Crystal record: LaSc6GaN8 (C2/m)

LaSc6GaN8 was built from YSc6InN8 (C2/m; itself made from YSc3N4 by substitution) by replacing Y by La, then replacing In by Ga.

How was it computed?
We optimised the atoms and lattice with plane-wave r2SCAN in VASP, keeping the symmetry. We then ran the hybrid HSE06 (VASP) on the result. For comparison we relaxed it with PBEsol (VASP) and the machine-learned potential PET-OMAD-S.

Computing times, on virtual CPUs of a shared Intel Xeon server
Method | k-points | One run
r2SCAN (VASP) | 6×6×3 | 3.4 min on 8 CPUs
PBEsol (VASP) | 6×6×3 | 2.9 min on 6 CPUs
HSE06 (VASP) | 3×3×2 | 7.6 min on 16 CPUs
PET-OMAD-S | n/a | under 1 s on 1 CPU
One run is the wall time to compute the 16-atom cell from scratch, at fixed geometry with those k-points, plus any analysis of its bands, orbitals and charges, which differs between methods.

A machine-learned potential finds that this structure, once disturbed, distorts and gains at least 7 meV per atom.

Where are the atoms?
Monoclinic, C2/m (No. 12), with a = 10.348 Å, b = 4.671 Å, c = 8.998 Å, β = 115.7°
N 2b (0, 1/2, 0), 4i (0.2585, 0, 0.128), 4i (0.0008, 0, 0.224), 4i (0.2654, 0, 0.637), 2d (0, 1/2, 1/2)
Sc 4i (0.7443, 0, 0.116), 4i (0.5003, 0, 0.238), 4i (0.2464, 0, 0.364)
La 2c (0, 0, 1/2)
Ga 2a (0, 0, 0)

La has 6 N at 2.34 to 2.49 Å; Sc has 6 N at 2.14 to 2.40 Å; Ga has 6 N at 2.01 to 2.41 Å.

What is known of its stability?
At 0 K, PET-OMAD-S finds it unstable, with imaginary vibration at the zone centre (down to 226i cm⁻¹).

What does the calculation predict?
Property | r2SCAN | HSE06 | PBEsol | PET-OMAD-S
Band gap (eV) | 0.00 | 0.65 | 0.00 | n/a
Formation energy (eV/atom) | −1.746 | n/a | −1.635 | −1.597
Volume per atom (Å³) | 12.25 | n/a | 11.94 | 11.89
Bulk modulus (GPa) | n/a | n/a | n/a | 181

It has no band gap in r2SCAN.